Relaxed structures: ScRu

In ScRu, a fraction x of the Sc atoms was replaced by Al. Every composition used one cell of 6 atoms with 3 of these sites, and the atoms and the lattice relaxed.

ScRu (R-3m), relaxed in PBE (VASP):
{"group": "R-3m", "cell": {"a": 4.544, "c": 5.563}, "sites": [["Ru", "3a", 0, 0, 0], ["Sc", "3b", 0, 0, 0.5]]}
